Relaxed structures: Ca5Zn3

In Ca5Zn3, one Zn atom in 12 (8-fold site) was replaced by Ni or Cu. All runs used one cell of 32 atoms, in which the atoms and the lattice relaxed.

Ca5Zn3 (Fmmm), relaxed in r2SCAN:
{"group": "Fmmm", "cell": {"a": 10.976, "b": 10.986, "c": 15.626}, "sites": [["Ca", "8e", 0.25, 0.25, 0], ["Ca", "16m", 0, 0.1724, 0.1472], ["Ca", "16n", 0.1725, 0, 0.353], ["Zn", "8f", 0.25, 0.25, 0.25], ["Zn", "8g", 0.1137, 0, 0], ["Zn", "8h", 0, 0.1139, 0.5]]}

Ca5Zn3 (Fmmm), relaxed in PBEsol:
{"group": "Fmmm", "cell": {"a": 10.837, "b": 10.849, "c": 15.419}, "sites": [["Ca", "8e", 0.25, 0.25, 0], ["Ca", "16m", 0, 0.1718, 0.1476], ["Ca", "16n", 0.172, 0, 0.3526], ["Zn", "8f", 0.25, 0.25, 0.25], ["Zn", "8g", 0.1154, 0, 0], ["Zn", "8h", 0, 0.1156, 0.5]]}

Ni substituting for Zn (8-fold site) in Ca5Zn3 (Fmmm), 1 in 12, relaxed in r2SCAN:
{"group": "C222", "cell": {"a": 10.935, "b": 15.524, "c": 10.934}, "sites": [["Ca", "4g", 0, 0.2388, 0], ["Ca", "4h", 0, 0.2563, 0.5], ["Ca", "8l", 0.0746, 0.3984, 0.7617], ["Ca", "8l", 0.0788, 0.1019, 0.7472], ["Ca", "8l", 0.2373, 0.399, 0.0751], ["Ca", "8l", 0.2479, 0.1031, 0.4219], ["Ni", "2b", 0, 0.5, 0], ["Zn", "2a", 0, 0, 0], ["Zn", "2c", 0, 0.5, 0.5], ["Zn", "2d", 0, 0, 0.5], ["Zn", "4k", 0.25, 0.25, 0.637], ["Zn", "4k", 0.25, 0.25, 0.8648], ["Zn", "8l", 0.1357, 0.2489, 0.2492]]}

Ni substituting for Zn (8-fold site) in Ca5Zn3 (Fmmm), 1 in 12, relaxed in PBEsol:
{"group": "C222", "cell": {"a": 10.791, "b": 15.332, "c": 10.786}, "sites": [["Ca", "4g", 0, 0.238, 0], ["Ca", "4h", 0, 0.2556, 0.5], ["Ca", "8l", 0.0747, 0.3987, 0.7623], ["Ca", "8l", 0.0799, 0.1013, 0.7472], ["Ca", "8l", 0.2363, 0.3994, 0.0755], ["Ca", "8l", 0.2484, 0.1027, 0.4215], ["Ni", "2b", 0, 0.5, 0], ["Zn", "2a", 0, 0, 0], ["Zn", "2c", 0, 0.5, 0.5], ["Zn", "2d", 0, 0, 0.5], ["Zn", "4k", 0.25, 0.25, 0.6355], ["Zn", "4k", 0.25, 0.25, 0.8669], ["Zn", "8l", 0.134, 0.2483, 0.2492]]}

Ni substituting for Zn (8-fold site) in Ca5Zn3 (Fmmm), 1 in 12, relaxed in r2SCAN+rVV10:
{"group": "C222", "cell": {"a": 10.889, "b": 15.432, "c": 10.887}, "sites": [["Ca", "4g", 0, 0.2387, 0], ["Ca", "4h", 0, 0.2562, 0.5], ["Ca", "8l", 0.0747, 0.3985, 0.7615], ["Ca", "8l", 0.079, 0.1017, 0.7472], ["Ca", "8l", 0.2374, 0.3991, 0.0753], ["Ca", "8l", 0.2481, 0.1029, 0.4217], ["Ni", "2b", 0, 0.5, 0], ["Zn", "2a", 0, 0, 0], ["Zn", "2c", 0, 0.5, 0.5], ["Zn", "2d", 0, 0, 0.5], ["Zn", "4k", 0.25, 0.25, 0.6368], ["Zn", "4k", 0.25, 0.25, 0.8651], ["Zn", "8l", 0.1354, 0.2488, 0.2492]]}

Cu substituting for Zn (8-fold site) in Ca5Zn3 (Fmmm), 1 in 12, relaxed in r2SCAN:
{"group": "C222", "cell": {"a": 10.968, "b": 15.567, "c": 10.962}, "sites": [["Ca", "4g", 0, 0.2444, 0], ["Ca", "4h", 0, 0.2526, 0.5], ["Ca", "8l", 0.0767, 0.3976, 0.755], ["Ca", "8l", 0.0782, 0.1022, 0.7487], ["Ca", "8l", 0.2446, 0.3978, 0.0768], ["Ca", "8l", 0.2491, 0.103, 0.4221], ["Cu", "2b", 0, 0.5, 0], ["Zn", "2a", 0, 0, 0], ["Zn", "2c", 0, 0.5, 0.5], ["Zn", "2d", 0, 0, 0.5], ["Zn", "4k", 0.25, 0.25, 0.6365], ["Zn", "4k", 0.25, 0.25, 0.8646], ["Zn", "8l", 0.1356, 0.2499, 0.2495]]}

Cu substituting for Zn (8-fold site) in Ca5Zn3 (Fmmm), 1 in 12, relaxed in PBEsol:
{"group": "C222", "cell": {"a": 10.82, "b": 15.384, "c": 10.81}, "sites": [["Ca", "4g", 0, 0.2439, 0], ["Ca", "4h", 0, 0.2525, 0.5], ["Ca", "8l", 0.0769, 0.3979, 0.7554], ["Ca", "8l", 0.0789, 0.1018, 0.7487], ["Ca", "8l", 0.2441, 0.3982, 0.0773], ["Ca", "8l", 0.2492, 0.1027, 0.4218], ["Cu", "2b", 0, 0.5, 0], ["Zn", "2a", 0, 0, 0], ["Zn", "2c", 0, 0.5, 0.5], ["Zn", "2d", 0, 0, 0.5], ["Zn", "4k", 0.25, 0.25, 0.6351], ["Zn", "4k", 0.25, 0.25, 0.8664], ["Zn", "8l", 0.134, 0.2496, 0.2496]]}

Cu substituting for Zn (8-fold site) in Ca5Zn3 (Fmmm), 1 in 12, relaxed in r2SCAN+rVV10:
{"group": "C222", "cell": {"a": 10.922, "b": 15.476, "c": 10.915}, "sites": [["Ca", "4g", 0, 0.2442, 0], ["Ca", "4h", 0, 0.2526, 0.5], ["Ca", "8l", 0.0768, 0.3978, 0.755], ["Ca", "8l", 0.0784, 0.1021, 0.7487], ["Ca", "8l", 0.2446, 0.3979, 0.077], ["Ca", "8l", 0.2491, 0.1028, 0.4219], ["Cu", "2b", 0, 0.5, 0], ["Zn", "2a", 0, 0, 0], ["Zn", "2c", 0, 0.5, 0.5], ["Zn", "2d", 0, 0, 0.5], ["Zn", "4k", 0.25, 0.25, 0.6363], ["Zn", "4k", 0.25, 0.25, 0.8649], ["Zn", "8l", 0.1353, 0.2498, 0.2495]]}
